Relaxed structures: GaAl4B3N8

One point defect at a time was put into GaAl4B3N8: N vacancy (site 5 of 8); Al vacancy (site 3 of 4); N interstitial. The perfect cell has 48 atoms. Its lattice was held, and the atoms relaxed.

GaAl4B3N8 (Cm), relaxed in r2SCAN:
{"group": "Cm", "cell": {"a": 10.746, "b": 2.908, "c": 10.16, "beta": 118.03}, "sites": [["Al", "2a", 0.0074, 0, 0.8398], ["Al", "2a", 0.2363, 0.5, 0.523], ["Al", "2a", 0.2508, 0, 0.8009], ["Al", "2a", 0.4927, 0, 0.5709], ["B", "2a", 0.2602, 0, 0.2852], ["B", "2a", 0.2627, 0.5, 0.0658], ["B", "2a", 0.4937, 0.5, 0.3182], ["Ga", "2a", 0.0081, 0.5, 0.0983], ["N", "2a", 0.1708, 0, 0.3919], ["N", "2a", 0.1852, 0.5, 0.6747], ["N", "2a", 0.2064, 0, 0.9621], ["N", "2a", 0.2115, 0.5, 0.1891], ["N", "2a", 0.4277, 0.5, 0.1513], ["N", "2a", 0.4317, 0.5, 0.6309], ["N", "2a", 0.4329, 0, 0.3661], ["N", "2a", 0.4419, 0, 0.8917]]}

GaAl4B3N8 (Cm), relaxed in PBEsol:
{"group": "Cm", "cell": {"a": 10.74, "b": 2.902, "c": 10.167, "beta": 117.89}, "sites": [["Al", "2a", 0.0081, 0, 0.8399], ["Al", "2a", 0.2357, 0.5, 0.5223], ["Al", "2a", 0.2511, 0, 0.8016], ["Al", "2a", 0.4923, 0, 0.5701], ["B", "2a", 0.2594, 0, 0.2851], ["B", "2a", 0.2627, 0.5, 0.0658], ["B", "2a", 0.4935, 0.5, 0.3182], ["Ga", "2a", 0.0088, 0.5, 0.0988], ["N", "2a", 0.1702, 0, 0.39], ["N", "2a", 0.185, 0.5, 0.6748], ["N", "2a", 0.2072, 0, 0.964], ["N", "2a", 0.2122, 0.5, 0.1897], ["N", "2a", 0.4274, 0.5, 0.1513], ["N", "2a", 0.4311, 0.5, 0.6309], ["N", "2a", 0.4331, 0, 0.3652], ["N", "2a", 0.4422, 0, 0.8924]]}

GaAl4B3N8 (Cm), relaxed in r2SCAN+D3(BJ)-ATM:
{"group": "Cm", "cell": {"a": 10.724, "b": 2.901, "c": 10.141, "beta": 118.02}, "sites": [["Al", "2a", 0.0074, 0, 0.8398], ["Al", "2a", 0.2363, 0.5, 0.523], ["Al", "2a", 0.2508, 0, 0.8009], ["Al", "2a", 0.4927, 0, 0.5708], ["B", "2a", 0.26, 0, 0.2853], ["B", "2a", 0.2627, 0.5, 0.0657], ["B", "2a", 0.4937, 0.5, 0.3183], ["Ga", "2a", 0.0083, 0.5, 0.0984], ["N", "2a", 0.1708, 0, 0.3918], ["N", "2a", 0.1852, 0.5, 0.6747], ["N", "2a", 0.2064, 0, 0.9622], ["N", "2a", 0.2116, 0.5, 0.1892], ["N", "2a", 0.4277, 0.5, 0.1513], ["N", "2a", 0.4317, 0.5, 0.6309], ["N", "2a", 0.433, 0, 0.3661], ["N", "2a", 0.4419, 0, 0.8917]]}

A neutral N vacancy (site 5 of 8) in GaAl4B3N8 (Cm), 48-atom cell, spin-polarized, relaxed in r2SCAN:
47
Lattice="5.3728 -4.3616 0.0234 5.3728 4.3616 0.0234 0.5592 4.3616 8.9709" pbc="T T T"
N 2.94 -1.454 0.246
N 8.337 -0.011 0.393
N 2.964 1.465 0.37
N 5.466 -2.895 1.008
N 5.466 -0.013 1.008
N 5.499 2.908 1.012
Al 4.436 -1.454 1.371
Al 9.895 0 1.48
Al 4.522 1.454 1.456
Al 7.084 -0.001 1.838
Al 1.711 1.454 1.815
Al 7.149 2.908 1.815
N 7.119 -1.454 2.991
N 7.216 1.462 2.967
N 7.216 4.354 2.967
N 4.332 1.425 3.333
N 4.332 4.39 3.333
Al 3.463 -0.113 3.834
Al 8.836 1.567 3.858
Al 3.367 2.908 3.868
Al 5.926 1.456 4.308
Al 5.926 4.36 4.308
Al 5.861 -1.454 4.386
N 5.992 0.019 5.501
N 5.978 2.908 5.48
N 5.992 5.797 5.501
N 8.42 1.463 5.712
N 3.048 2.908 5.697
N 8.42 4.353 5.712
B 7.545 2.908 6.149
B 2.159 4.376 6.115
B 7.532 5.801 6.138
B 4.506 0.003 6.438
B 4.514 2.908 6.415
B 4.506 5.813 6.438
N 4.566 1.446 7.286
N 9.942 2.908 7.328
N 4.566 4.369 7.286
N 7.436 2.908 7.647
N 2.057 4.369 7.608
N 7.429 5.808 7.632
Ga 6.315 1.456 8.116
Ga 6.315 4.359 8.116
Ga 6.32 7.269 8.121
B 8.795 2.908 8.434
B 3.412 4.336 8.362
B 8.785 5.841 8.386

A neutral N vacancy (site 5 of 8) in GaAl4B3N8 (Cm), 48-atom cell, spin-polarized, relaxed in PBEsol:
47
Lattice="5.3697 -4.3523 0.0281 5.3697 4.3523 0.0281 0.5666 4.3523 8.9894" pbc="T T T"
N 2.94 -1.451 0.242
N 8.333 -0.008 0.381
N 2.963 1.459 0.353
N 5.466 -2.888 1.009
N 5.466 -0.013 1.009
N 5.494 2.902 1.011
Al 4.43 -1.451 1.39
Al 9.883 0.001 1.49
Al 4.513 1.449 1.462
Al 7.084 0.001 1.841
Al 1.714 1.45 1.813
Al 7.141 2.902 1.815
N 7.115 -1.451 3.003
N 7.22 1.461 2.979
N 7.22 4.342 2.979
N 4.339 1.422 3.344
N 4.339 4.381 3.344
Al 3.469 -0.116 3.85
Al 8.839 1.567 3.878
Al 3.367 2.902 3.885
Al 5.932 1.453 4.328
Al 5.932 4.35 4.328
Al 5.856 -1.451 4.401
N 5.989 0.018 5.534
N 5.979 2.902 5.515
N 5.989 5.785 5.534
N 8.415 1.459 5.737
N 3.043 2.902 5.721
N 8.415 4.344 5.737
B 2.166 4.363 6.129
B 7.547 2.902 6.166
B 7.535 5.792 6.157
B 4.521 2.902 6.438
B 4.517 0.002 6.454
B 4.517 5.801 6.454
N 4.565 1.444 7.3
N 9.938 2.902 7.343
N 4.565 4.359 7.3
N 2.065 4.361 7.626
N 7.443 2.902 7.668
N 7.435 5.794 7.654
Ga 6.313 1.455 8.134
Ga 6.313 4.348 8.134
Ga 6.318 7.254 8.138
B 3.418 4.333 8.386
B 8.788 5.822 8.414
B 8.797 2.902 8.454

A neutral N vacancy (site 5 of 8) in GaAl4B3N8 (Cm), 48-atom cell, spin-polarized, relaxed in r2SCAN+D3(BJ)-ATM:
47
Lattice="5.3621 -4.3516 0.0239 5.3621 4.3516 0.0239 0.5589 4.3516 8.9546" pbc="T T T"
N 2.935 -1.451 0.246
N 8.321 -0.011 0.392
N 2.959 1.462 0.368
N 5.455 -2.888 1.007
N 5.455 -0.013 1.007
N 5.489 2.901 1.01
Al 4.427 -1.451 1.372
Al 9.874 -0.001 1.478
Al 4.512 1.451 1.455
Al 7.07 0 1.835
Al 1.708 1.451 1.811
Al 7.135 2.901 1.812
N 7.104 -1.451 2.987
N 7.203 1.459 2.962
N 7.203 4.343 2.962
N 4.325 1.422 3.327
N 4.325 4.381 3.327
Al 3.459 -0.115 3.827
Al 8.821 1.565 3.851
Al 3.361 2.901 3.862
Al 5.916 1.452 4.301
Al 5.916 4.35 4.301
Al 5.849 -1.451 4.378
N 5.979 0.019 5.492
N 5.965 2.901 5.473
N 5.979 5.784 5.492
N 8.402 1.459 5.702
N 3.04 2.901 5.687
N 8.402 4.343 5.702
B 7.531 2.901 6.138
B 2.156 4.366 6.103
B 7.518 5.788 6.127
B 4.499 0.002 6.426
B 4.507 2.901 6.404
B 4.499 5.8 6.426
N 4.557 1.443 7.273
N 9.922 2.901 7.314
N 4.557 4.359 7.273
N 7.422 2.901 7.634
N 2.053 4.36 7.595
N 7.415 5.794 7.619
Ga 6.302 1.453 8.101
Ga 6.302 4.349 8.101
Ga 6.307 7.253 8.106
B 3.406 4.327 8.348
B 8.778 2.901 8.42
B 8.768 5.827 8.372

A neutral N vacancy (site 5 of 8) in GaAl4B3N8 (Cm), 48-atom cell, spin-polarized, relaxed in HSE06:
47
Lattice="5.3581 -4.347 0.0236 5.3581 4.347 0.0236 0.558 4.347 8.9605" pbc="T T T"
N 2.932 -1.449 0.243
N 8.314 -0.009 0.382
N 2.956 1.458 0.359
N 5.452 -2.885 1.004
N 5.452 -0.013 1.004
N 5.48 2.898 1.007
Al 4.423 -1.449 1.372
Al 9.864 0.001 1.479
Al 4.506 1.448 1.455
Al 7.065 0.001 1.834
Al 1.707 1.448 1.81
Al 7.124 2.898 1.808
N 7.097 -1.449 2.988
N 7.198 1.459 2.964
N 7.198 4.337 2.964
N 4.321 1.419 3.33
N 4.321 4.377 3.33
Al 3.454 -0.113 3.836
Al 8.812 1.562 3.859
Al 3.357 2.898 3.867
Al 5.912 1.451 4.307
Al 5.912 4.345 4.307
Al 5.845 -1.449 4.386
N 5.97 0.019 5.503
N 5.959 2.898 5.484
N 5.97 5.777 5.503
N 8.391 1.456 5.709
N 3.033 2.898 5.694
N 8.391 4.34 5.709
B 7.529 2.898 6.141
B 2.16 4.361 6.108
B 7.518 5.782 6.132
B 4.498 0.003 6.431
B 4.503 2.898 6.412
B 4.498 5.793 6.431
N 4.552 1.443 7.275
N 9.913 2.898 7.314
N 4.552 4.353 7.275
N 7.42 2.898 7.637
N 2.054 4.355 7.6
N 7.412 5.788 7.623
Ga 6.299 1.452 8.103
Ga 6.299 4.344 8.103
Ga 6.304 7.245 8.108
B 8.773 2.898 8.42
B 3.405 4.326 8.354
B 8.763 5.817 8.377

A neutral Al vacancy (site 3 of 4) in GaAl4B3N8 (Cm), 48-atom cell, spin-polarized, relaxed in r2SCAN:
47
Lattice="5.3728 -4.3616 0.0234 5.3728 4.3616 0.0234 0.5592 4.3616 8.9709" pbc="T T T"
N 2.976 -1.465 0.338
N 2.976 1.465 0.338
N 8.356 0 0.361
N 5.468 -2.882 0.972
N 5.484 0 1.021
N 5.468 2.882 0.972
Al 9.928 0 1.441
Al 4.505 -1.447 1.468
Al 4.505 1.447 1.468
Al 7.12 0 1.829
Al 1.702 1.472 1.773
Al 7.075 2.89 1.796
N 1.852 0 2.793
N 7.209 -1.456 2.954
N 7.209 1.456 2.954
N 4.262 4.362 3.223
N 4.315 -1.434 3.342
N 4.315 1.434 3.342
Al 3.297 0 3.871
Al 8.796 1.453 3.899
Al 3.423 2.908 3.876
Al 5.907 -1.478 4.263
Al 5.907 1.478 4.263
N 5.981 0 5.466
N 5.966 2.821 5.598
N 5.966 5.903 5.598
N 8.427 1.44 5.727
N 3.054 2.922 5.704
N 8.372 4.362 5.733
B 2.175 4.362 6.12
B 7.532 2.95 6.17
B 7.532 5.773 6.17
B 4.521 0 6.426
B 4.509 2.94 6.436
B 4.509 5.783 6.436
N 4.576 1.44 7.285
N 9.949 2.922 7.309
N 4.573 4.362 7.303
N 2.067 4.362 7.617
N 7.446 2.916 7.659
N 7.446 5.807 7.659
Ga 6.327 1.457 8.107
Ga 6.318 4.362 8.147
Ga 6.327 7.267 8.107
B 8.807 2.909 8.423
B 3.423 4.362 8.395
B 8.807 5.814 8.423

A neutral Al vacancy (site 3 of 4) in GaAl4B3N8 (Cm), 48-atom cell, spin-polarized, relaxed in r2SCAN+D3(BJ)-ATM:
47
Lattice="5.3621 -4.3516 0.0239 5.3621 4.3516 0.0239 0.5589 4.3516 8.9546" pbc="T T T"
N 2.969 -1.459 0.339
N 2.969 1.459 0.339
N 8.342 0 0.361
N 5.457 -2.875 0.971
N 5.474 0 1.018
N 5.457 2.875 0.971
Al 9.91 0 1.444
Al 4.496 -1.442 1.466
Al 4.496 1.442 1.466
Al 7.107 0 1.824
Al 1.699 1.468 1.772
Al 7.061 2.884 1.796
N 7.198 4.352 2.823
N 7.197 -1.451 2.949
N 7.197 1.451 2.949
N 4.268 4.352 3.226
N 4.306 -1.428 3.335
N 4.306 1.428 3.335
Al 3.287 0 3.866
Al 8.782 1.449 3.894
Al 3.42 2.903 3.87
Al 5.896 -1.476 4.254
Al 5.896 1.476 4.254
N 5.968 0 5.457
N 5.954 2.817 5.585
N 5.954 5.886 5.585
N 8.408 1.438 5.717
N 3.046 2.914 5.694
N 8.357 4.352 5.724
B 2.169 4.352 6.108
B 7.52 2.942 6.157
B 7.52 5.761 6.157
B 4.514 0 6.413
B 4.5 2.933 6.424
B 4.5 5.77 6.424
N 4.568 1.439 7.271
N 9.93 2.913 7.295
N 4.563 4.352 7.288
N 7.432 2.909 7.646
N 2.062 4.352 7.604
N 7.432 5.794 7.646
Ga 6.314 1.454 8.093
Ga 6.305 4.352 8.13
Ga 6.314 7.25 8.093
B 8.79 2.902 8.409
B 3.416 4.352 8.382
B 8.79 5.801 8.409
